Relaxed structures: NiZnS4

In NiZnS4, a fraction x of the Ni atoms was replaced by Cu. Every composition used one cell of 12 atoms with 2 of these sites, and the atoms and the lattice relaxed.

CuNiZn2S8 (P-1), relaxed in PBEsol (VASP):
{"group": "P-1", "cell": {"a": 5.711, "b": 5.77, "c": 5.787, "alpha": 89.76, "beta": 89.89, "gamma": 89.79}, "sites": [["Cu", "1h", 0.5, 0.5, 0.5], ["Ni", "1d", 0.5, 0, 0], ["S", "2i", 0.1135, 0.5963, 0.5975], ["S", "2i", 0.1219, 0.9083, 0.096], ["S", "2i", 0.4093, 0.3822, 0.0991], ["S", "2i", 0.4116, 0.1032, 0.6158], ["Zn", "1b", 0, 0, 0.5], ["Zn", "1c", 0, 0.5, 0]]}

CuZnS4 (P21/c), relaxed in r2SCAN (VASP):
{"group": "P2_1/c", "cell": {"a": 5.825, "b": 5.883, "c": 5.894, "beta": 90.03}, "sites": [["Cu", "2d", 0.5, 0, 0.5], ["S", "4e", 0.11, 0.0946, 0.4036], ["S", "4e", 0.4079, 0.6046, 0.3975], ["Zn", "2a", 0, 0, 0]]}

CuZnS4 (P21/c), relaxed in PBEsol (VASP):
{"group": "P2_1/c", "cell": {"a": 5.771, "b": 5.812, "c": 5.821, "beta": 90.12}, "sites": [["Cu", "2b", 0.5, 0, 0], ["S", "4e", 0.1126, 0.5953, 0.5977], ["S", "4e", 0.4079, 0.1068, 0.6047], ["Zn", "2c", 0, 0, 0.5]]}
